Relaxed structures: Cd6SeTe5

In Cd6SeTe5, one Se atom in 4 was replaced by Br or I. All runs used one cell of 48 atoms, in which the atoms and the lattice relaxed.

Cd6SeTe5 (P1), relaxed in r2SCAN:
48
Lattice="-0.0026 -9.1676 7.5079 0.0009 -9.1675 -7.5078 11.9035 2.293 -0.0028" pbc="T T T"
Te 5.288 -9.167 -6.55
Te 9.319 -6.874 -6.582
Cd 1.185 -11.46 -3.712
Cd 9.39 -11.459 -3.723
Cd 5.289 -9.167 -3.719
Cd 1.185 -6.876 -3.712
Cd 9.39 -6.875 -3.723
Cd 5.29 -4.584 -3.719
Se 10.555 -9.167 -2.851
Se 10.555 -4.583 -2.851
Te 2.591 -13.752 -2.809
Te 6.689 -11.459 -2.807
Te 2.592 -9.168 -2.809
Te 6.689 -6.875 -2.807
Te 2.592 -4.584 -2.809
Te 6.69 -2.292 -2.807
Cd 10.575 -13.75 -0.173
Cd 10.575 -9.166 -0.173
Cd 10.576 -4.583 -0.173
Cd 10.576 0.001 -0.173
Cd 6.64 -16.042 0.027
Cd 2.624 -13.751 0.023
Cd 6.641 -11.459 0.026
Cd 2.624 -9.167 0.023
Cd 6.641 -6.875 0.026
Cd 2.625 -4.583 0.023
Cd 6.642 -2.291 0.026
Cd 2.625 0.001 0.023
Te 9.317 -11.458 0.926
Te 9.318 -6.874 0.926
Te 9.318 -2.291 0.926
Te 1.269 -16.043 0.953
Te 5.286 -13.75 0.958
Te 1.27 -11.459 0.953
Te 5.286 -9.167 0.958
Te 1.27 -6.875 0.953
Te 5.286 -4.583 0.958
Te 1.271 -2.291 0.953
Cd 1.183 -11.46 3.796
Cd 9.388 -11.459 3.784
Cd 5.287 -9.167 3.788
Cd 1.183 -6.876 3.796
Cd 9.388 -6.875 3.784
Cd 5.288 -4.584 3.788
Te 2.59 -9.168 4.699
Se 10.553 -9.167 4.657
Te 6.688 -6.876 4.7
Se 10.553 -4.583 4.657

Cd6SeTe5 (P1), relaxed in PBEsol:
48
Lattice="-0.0031 -9.0729 7.4319 0.0005 -9.0728 -7.4318 11.7814 2.2699 -0.0028" pbc="T T T"
Te 5.233 -9.072 -6.483
Te 9.224 -6.803 -6.516
Cd 1.173 -11.341 -3.673
Cd 9.29 -11.34 -3.689
Cd 5.234 -9.072 -3.681
Cd 1.174 -6.805 -3.673
Cd 9.29 -6.803 -3.689
Cd 5.235 -4.536 -3.681
Te 2.566 -13.61 -2.78
Te 6.618 -11.341 -2.778
Te 2.566 -9.073 -2.78
Se 10.444 -9.072 -2.824
Te 6.619 -6.804 -2.778
Te 2.567 -4.537 -2.78
Se 10.445 -4.535 -2.824
Te 6.62 -2.268 -2.778
Cd 10.466 -13.608 -0.172
Cd 10.467 -9.071 -0.172
Cd 10.468 -4.535 -0.172
Cd 10.468 0.002 -0.172
Cd 6.572 -15.876 0.027
Cd 2.597 -13.609 0.023
Cd 6.572 -11.34 0.027
Cd 2.598 -9.072 0.023
Cd 6.573 -6.803 0.027
Cd 2.599 -4.536 0.023
Cd 6.574 -2.267 0.027
Cd 2.599 0.001 0.023
Te 1.256 -15.877 0.944
Te 5.231 -13.608 0.949
Te 1.256 -11.34 0.944
Te 9.222 -11.339 0.916
Te 5.232 -9.072 0.949
Te 1.257 -6.804 0.944
Te 9.223 -6.803 0.916
Te 5.232 -4.535 0.949
Te 1.257 -2.267 0.944
Te 9.223 -2.266 0.916
Cd 9.288 -11.34 3.743
Cd 9.289 -6.803 3.743
Cd 1.171 -11.341 3.758
Cd 5.232 -9.072 3.751
Cd 1.172 -6.805 3.758
Cd 5.233 -4.536 3.751
Se 10.442 -9.072 4.608
Se 10.443 -4.535 4.608
Te 2.565 -9.073 4.652
Te 6.617 -6.804 4.654

Br substituting for Se in Cd6SeTe5 (P1), 1 in 4, relaxed in r2SCAN:
48
Lattice="0.001 -9.2603 7.5001 -0.0046 -9.2612 -7.5012 11.9641 2.3175 0.0046" pbc="T T T"
Te 5.319 -9.262 -6.562
Te 9.358 -6.95 -6.595
Cd 9.333 -11.807 -3.765
Cd 1.403 -11.577 -3.77
Cd 9.346 -6.716 -3.761
Cd 5.299 -9.251 -3.731
Cd 1.19 -6.917 -3.72
Cd 5.306 -4.623 -3.699
Te 2.588 -13.927 -2.797
Te 6.677 -11.568 -2.81
Br 10.62 -9.271 -2.823
Te 2.591 -9.226 -2.802
Te 6.689 -6.95 -2.805
Te 2.599 -4.625 -2.813
Se 10.626 -4.567 -2.838
Te 6.714 -2.315 -2.824
Cd 10.64 -13.907 -0.159
Cd 10.645 -4.608 -0.158
Cd 10.622 0.004 -0.171
Cd 6.662 -16.206 0.014
Cd 2.651 -13.911 0.049
Cd 6.646 -11.576 0.035
Cd 2.649 -9.241 0.044
Cd 6.648 -6.939 0.04
Cd 2.652 -4.631 0.026
Cd 6.664 -2.317 0.014
Cd 2.651 0.004 0.023
Cd 10.62 -9.259 0.105
Te 1.282 -16.214 0.939
Te 1.323 -11.575 0.948
Te 9.342 -11.613 0.917
Te 1.287 -6.936 0.939
Te 9.346 -6.902 0.917
Te 1.279 -2.313 0.92
Te 9.361 -2.306 0.906
Te 5.323 -13.898 0.956
Te 5.321 -9.258 0.956
Te 5.318 -4.62 0.961
Cd 1.198 -11.574 3.812
Cd 9.442 -11.542 3.806
Cd 5.315 -9.264 3.801
Cd 1.194 -6.973 3.78
Cd 9.44 -6.971 3.804
Cd 5.308 -4.642 3.804
Se 10.615 -9.255 4.649
Te 2.605 -9.264 4.685
Te 6.714 -6.949 4.676
Se 10.627 -4.687 4.662

Br substituting for Se in Cd6SeTe5 (P1), 1 in 4, relaxed in PBEsol:
48
Lattice="0.0008 -9.162 7.4197 -0.004 -9.1616 -7.4193 11.8411 2.2926 0.0038" pbc="T T T"
Te 5.266 -9.162 -6.492
Te 9.261 -6.875 -6.524
Cd 9.248 -11.657 -3.716
Cd 1.379 -11.453 -3.723
Cd 5.244 -9.156 -3.691
Cd 1.182 -6.845 -3.676
Cd 9.25 -6.656 -3.719
Cd 5.255 -4.575 -3.658
Te 2.564 -13.78 -2.766
Te 6.61 -11.443 -2.779
Br 10.503 -9.166 -2.799
Te 2.569 -9.127 -2.769
Te 6.62 -6.878 -2.774
Te 2.576 -4.575 -2.783
Se 10.516 -4.522 -2.809
Te 6.647 -2.291 -2.795
Cd 10.532 -13.759 -0.156
Cd 10.535 -4.559 -0.155
Cd 10.513 0.001 -0.168
Cd 6.594 -16.032 0.014
Cd 2.625 -13.762 0.049
Cd 6.577 -11.451 0.034
Cd 2.623 -9.142 0.046
Cd 6.578 -6.865 0.041
Cd 2.626 -4.581 0.027
Cd 6.596 -2.293 0.013
Cd 2.624 0.004 0.023
Cd 10.512 -9.159 0.093
Te 1.27 -16.041 0.932
Te 5.27 -13.749 0.947
Te 1.311 -11.451 0.939
Te 9.245 -11.49 0.905
Te 5.266 -9.159 0.949
Te 1.273 -6.861 0.931
Te 9.248 -6.827 0.906
Te 1.266 -2.288 0.91
Te 9.264 -2.282 0.896
Te 5.264 -4.57 0.952
Cd 1.181 -6.899 3.744
Cd 1.184 -11.452 3.772
Cd 9.342 -11.424 3.757
Cd 5.26 -9.165 3.765
Cd 9.341 -6.897 3.759
Cd 5.254 -4.59 3.766
Te 2.579 -9.167 4.634
Se 10.502 -9.161 4.596
Te 6.646 -6.875 4.624
Se 10.515 -4.636 4.61

I substituting for Se in Cd6SeTe5 (P1), 1 in 4, relaxed in r2SCAN:
48
Lattice="-0.0006 -9.2745 7.5195 -0.0042 -9.2781 -7.5239 11.9909 2.3222 0.0034" pbc="T T T"
Te 5.338 -9.277 -6.583
Te 9.372 -6.945 -6.643
Cd 9.283 -11.933 -3.836
Cd 1.529 -11.596 -3.826
Cd 5.338 -9.26 -3.751
Cd 9.302 -6.622 -3.829
Cd 1.195 -6.937 -3.741
Cd 5.296 -4.619 -3.717
Te 2.61 -13.967 -2.802
Te 6.669 -11.606 -2.817
I 10.627 -9.287 -2.848
Te 2.632 -9.229 -2.812
Te 6.685 -6.939 -2.81
Te 2.595 -4.638 -2.826
Se 10.659 -4.565 -2.844
Te 6.713 -2.317 -2.837
Cd 10.665 -13.908 -0.165
Cd 10.671 -4.635 -0.164
Cd 10.653 0.005 -0.147
Cd 6.666 -16.228 0.001
Cd 6.666 -11.597 0.036
Cd 2.658 -9.261 0.041
Cd 6.668 -6.951 0.041
Cd 2.665 -4.65 0.01
Cd 6.664 -2.323 -0.002
Cd 2.67 0.016 0.01
Cd 2.653 -13.931 0.052
Cd 10.641 -9.274 0.218
Te 1.285 -16.242 0.933
Te 5.336 -9.275 0.949
Te 1.292 -6.951 0.933
Te 1.309 -2.316 0.899
Te 9.371 -2.327 0.879
Te 5.331 -13.92 0.954
Te 1.341 -11.593 0.975
Te 9.352 -11.643 0.953
Te 9.356 -6.903 0.954
Te 5.329 -4.631 0.959
Cd 1.199 -11.585 3.844
Cd 9.455 -11.551 3.848
Cd 5.319 -9.278 3.799
Cd 1.195 -6.981 3.776
Cd 9.46 -6.989 3.845
Cd 5.317 -4.669 3.804
Te 2.61 -9.268 4.694
Se 10.642 -9.267 4.683
Te 6.722 -6.968 4.688
Se 10.658 -4.7 4.677

I substituting for Se in Cd6SeTe5 (P1), 1 in 4, relaxed in PBEsol:
48
Lattice="0.001 -9.1798 7.4354 -0.0043 -9.1797 -7.4353 11.8684 2.2971 0.0042" pbc="T T T"
Te 9.272 -6.873 -6.564
Te 5.283 -9.179 -6.506
Cd 9.21 -11.777 -3.771
Cd 1.492 -11.473 -3.771
Cd 9.219 -6.571 -3.774
Cd 5.281 -9.165 -3.701
Cd 1.187 -6.866 -3.693
Cd 5.249 -4.575 -3.673
Te 2.583 -13.821 -2.769
Te 6.606 -11.481 -2.785
I 10.512 -9.183 -2.816
Te 2.605 -9.132 -2.776
Te 6.622 -6.869 -2.778
Te 2.575 -4.591 -2.794
Se 10.55 -4.515 -2.811
Te 6.648 -2.294 -2.807
Cd 10.558 -13.767 -0.156
Cd 10.56 -4.587 -0.155
Cd 10.542 0.001 -0.14
Cd 6.597 -16.061 0.002
Cd 6.597 -11.475 0.034
Cd 2.63 -9.164 0.045
Cd 6.6 -6.879 0.043
Cd 2.64 -4.602 0.014
Cd 6.596 -2.3 0
Cd 2.643 0.015 0.01
Cd 2.627 -13.785 0.052
Cd 10.535 -9.179 0.202
Te 1.274 -16.073 0.927
Te 5.279 -13.774 0.945
Te 9.255 -11.523 0.944
Te 5.281 -9.177 0.942
Te 1.277 -6.877 0.926
Te 9.26 -6.832 0.944
Te 1.294 -2.292 0.887
Te 9.272 -2.303 0.872
Te 1.329 -11.472 0.969
Te 5.276 -4.583 0.951
Cd 1.183 -6.91 3.741
Cd 1.19 -11.47 3.806
Cd 9.357 -11.437 3.801
Cd 5.267 -9.184 3.761
Cd 9.363 -6.92 3.8
Cd 5.264 -4.616 3.768
Te 2.587 -9.175 4.638
Se 10.532 -9.179 4.63
Te 6.656 -6.896 4.63
Se 10.546 -4.658 4.624
